Relaxed structures: AlSb

A uniaxial stress strained AlSb along [110]. Positive strain is tensile. The atoms and the rest of the lattice relaxed, so that the only stress is the imposed one.

AlSb (F-43m), -0.8% uniaxial strain along [110], relaxed in PBEsol:
{"group": "Imm2", "cell": {"a": 4.319, "b": 4.355, "c": 6.18}, "sites": [["Al", "2a", 0, 0, 0.0006], ["Sb", "2b", 0, 0.5, 0.2493]]}

AlSb (F-43m), -1.6% uniaxial strain along [110], relaxed in PBEsol:
{"group": "Imm2", "cell": {"a": 4.284, "b": 4.357, "c": 6.203}, "sites": [["Al", "2a", 0, 0, 0.9987], ["Sb", "2b", 0, 0.5, 0.7513]]}

AlSb (F-43m), -2.4% uniaxial strain along [110], relaxed in PBEsol:
{"group": "Imm2", "cell": {"a": 4.249, "b": 4.359, "c": 6.226}, "sites": [["Al", "2a", 0, 0, 0.002], ["Sb", "2b", 0, 0.5, 0.248]]}

AlSb (F-43m), -2.4% uniaxial strain along [110], other dimensions held, relaxed in PBEsol:
{"group": "Imm2", "cell": {"a": 4.249, "b": 4.354, "c": 6.157}, "sites": [["Al", "2a", 0, 0, 0.002], ["Sb", "2b", 0, 0.5, 0.248]]}
